Relaxed structures: YPtCu4

In YPtCu4, one Cu atom in 16 was replaced by Ni, Zn or Ag. All runs used one cell of 24 atoms, in which the atoms and the lattice relaxed.

Ni substituting for Cu in YPtCu4 (F-43m), 1 in 16, relaxed in LDA (VASP):
{"group": "R3m", "cell": {"a": 9.727, "c": 11.916}, "sites": [["Cu", "9b", 0.0005, 0.5003, 0.3757], ["Cu", "9b", 0.0825, 0.1649, 0.5406], ["Cu", "9b", 0.1679, 0.0839, 0.2086], ["Cu", "18c", 0.001, 0.2504, 0.8746], ["Ni", "3a", 0, 0, 0.3754], ["Pt", "3a", 0, 0, 0.7505], ["Pt", "9b", 0.0003, 0.5001, 0.7501], ["Y", "3a", 0, 0, 0.0008], ["Y", "9b", 0.0027, 0.5013, 0.0003]]}

Zn substituting for Cu in YPtCu4 (F-43m), 1 in 16, relaxed in LDA (VASP):
{"group": "R3m", "cell": {"a": 9.746, "c": 11.974}, "sites": [["Cu", "9b", 0.0832, 0.1664, 0.5423], ["Cu", "9b", 0.1674, 0.3348, 0.7095], ["Cu", "9b", 0.168, 0.084, 0.2074], ["Cu", "18c", 0.0015, 0.2505, 0.8748], ["Pt", "3a", 0, 0, 0.7489], ["Pt", "9b", 0.1681, 0.3362, 0.0831], ["Y", "3a", 0, 0, 0], ["Y", "9b", 0.1685, 0.337, 0.3329], ["Zn", "3a", 0, 0, 0.3769]]}

Ag substituting for Cu in YPtCu4 (F-43m), 1 in 16, relaxed in LDA (VASP):
{"group": "R3m", "cell": {"a": 9.781, "c": 12.047}, "sites": [["Ag", "3a", 0, 0, 0.3765], ["Cu", "9b", 0.0837, 0.1675, 0.5471], ["Cu", "9b", 0.167, 0.334, 0.7088], ["Cu", "9b", 0.1693, 0.0846, 0.2029], ["Cu", "18c", 0.0013, 0.2508, 0.8741], ["Pt", "3a", 0, 0, 0.7501], ["Pt", "9b", 0.0071, 0.5036, 0.7512], ["Y", "3a", 0, 0, 0.9975], ["Y", "9b", 0.1674, 0.3349, 0.3337]]}
